Relaxed structures: Zr3HfO8

A uniaxial stress strained Zr3HfO8 along [001]. Positive strain is tensile. Indices refer to the conventional cell of the ordered crystal (Pmm2). On the tetragonal axes of the simpler crystal in which Hf and Zr aren't told apart, [001] is of the type <001>. The atoms and the rest of the lattice relaxed, so that the only stress is the imposed one.

Zr3HfO8 (Pmm2), +1% uniaxial strain along [001], relaxed in r2SCAN (VASP):
{"group": "Pmm2", "cell": {"a": 3.59, "b": 7.176, "c": 5.265}, "sites": [["Hf", "1a", 0, 0, 0.0012], ["O", "1c", 0.5, 0, 0.1908], ["O", "1c", 0.5, 0, 0.6963], ["O", "1d", 0.5, 0.5, 0.1961], ["O", "1d", 0.5, 0.5, 0.6957], ["O", "2g", 0, 0.247, 0.304], ["O", "2g", 0, 0.248, 0.8065], ["Zr", "1b", 0, 0.5, 0.9991], ["Zr", "2h", 0.5, 0.249, 0.5]]}

Zr3HfO8 (Pmm2), +1% uniaxial strain along [001], relaxed in PBEsol (VASP):
{"group": "Pmm2", "cell": {"a": 3.575, "b": 7.147, "c": 5.216}, "sites": [["Hf", "1a", 0, 0, 0.0012], ["O", "1c", 0.5, 0, 0.1966], ["O", "1c", 0.5, 0, 0.7015], ["O", "1d", 0.5, 0.5, 0.2001], ["O", "1d", 0.5, 0.5, 0.6996], ["O", "2g", 0, 0.2472, 0.2994], ["O", "2g", 0, 0.2484, 0.8016], ["Zr", "1b", 0, 0.5, 0.999], ["Zr", "2h", 0.5, 0.249, 0.5]]}

Zr3HfO8 (Pmm2), +2% uniaxial strain along [001], relaxed in r2SCAN (VASP):
{"group": "Pmm2", "cell": {"a": 3.586, "b": 7.169, "c": 5.317}, "sites": [["Hf", "1a", 0, 0, 0.0012], ["O", "1c", 0.5, 0, 0.1879], ["O", "1c", 0.5, 0, 0.6933], ["O", "1d", 0.5, 0.5, 0.1934], ["O", "1d", 0.5, 0.5, 0.693], ["O", "2g", 0, 0.247, 0.3068], ["O", "2g", 0, 0.248, 0.8094], ["Zr", "1b", 0, 0.5, 0.9991], ["Zr", "2h", 0.5, 0.2491, 0.4999]]}

Zr3HfO8 (Pmm2), +2% uniaxial strain along [001], relaxed in PBEsol (VASP):
{"group": "Pmm2", "cell": {"a": 3.571, "b": 7.14, "c": 5.267}, "sites": [["Hf", "1a", 0, 0, 0.0012], ["O", "1c", 0.5, 0, 0.1937], ["O", "1c", 0.5, 0, 0.6986], ["O", "1d", 0.5, 0.5, 0.1974], ["O", "1d", 0.5, 0.5, 0.6969], ["O", "2g", 0, 0.2472, 0.3022], ["O", "2g", 0, 0.2484, 0.8044], ["Zr", "1b", 0, 0.5, 0.9989], ["Zr", "2h", 0.5, 0.2491, 0.5]]}

Zr3HfO8 (Pmm2), +3% uniaxial strain along [001], relaxed in r2SCAN (VASP):
{"group": "Pmm2", "cell": {"a": 3.583, "b": 7.162, "c": 5.369}, "sites": [["Hf", "1a", 0, 0, 0.0013], ["O", "1c", 0.5, 0, 0.1851], ["O", "1c", 0.5, 0, 0.6905], ["O", "1d", 0.5, 0.5, 0.1907], ["O", "1d", 0.5, 0.5, 0.6904], ["O", "2g", 0, 0.2471, 0.3095], ["O", "2g", 0, 0.248, 0.8121], ["Zr", "1b", 0, 0.5, 0.9991], ["Zr", "2h", 0.5, 0.2491, 0.4999]]}

Zr3HfO8 (Pmm2), +3% uniaxial strain along [001], relaxed in PBEsol (VASP):
{"group": "Pmm2", "cell": {"a": 3.568, "b": 7.133, "c": 5.319}, "sites": [["Hf", "1a", 0, 0, 0.0013], ["O", "1c", 0.5, 0, 0.1907], ["O", "1c", 0.5, 0, 0.6956], ["O", "1d", 0.5, 0.5, 0.1946], ["O", "1d", 0.5, 0.5, 0.6941], ["O", "2g", 0, 0.2472, 0.3051], ["O", "2g", 0, 0.2484, 0.8074], ["Zr", "1b", 0, 0.5, 0.999], ["Zr", "2h", 0.5, 0.2491, 0.5]]}

Zr3HfO8 (Pmm2), +3% uniaxial strain along [001], other dimensions held, relaxed in r2SCAN (VASP):
{"group": "Pmm2", "cell": {"a": 3.593, "b": 7.183, "c": 5.369}, "sites": [["Hf", "1a", 0, 0, 0.0013], ["O", "1c", 0.5, 0, 0.1844], ["O", "1c", 0.5, 0, 0.6897], ["O", "1d", 0.5, 0.5, 0.1899], ["O", "1d", 0.5, 0.5, 0.6896], ["O", "2g", 0, 0.247, 0.3102], ["O", "2g", 0, 0.2479, 0.8129], ["Zr", "1b", 0, 0.5, 0.999], ["Zr", "2h", 0.5, 0.2491, 0.5]]}

Zr3HfO8 (Pmm2), +3% uniaxial strain along [001], other dimensions held, relaxed in PBEsol (VASP):
{"group": "Pmm2", "cell": {"a": 3.579, "b": 7.155, "c": 5.319}, "sites": [["Hf", "1a", 0, 0, 0.0013], ["O", "1c", 0.5, 0, 0.19], ["O", "1c", 0.5, 0, 0.6948], ["O", "1d", 0.5, 0.5, 0.1937], ["O", "1d", 0.5, 0.5, 0.6932], ["O", "2g", 0, 0.2471, 0.3059], ["O", "2g", 0, 0.2483, 0.8082], ["Zr", "1b", 0, 0.5, 0.9989], ["Zr", "2h", 0.5, 0.2491, 0.5]]}
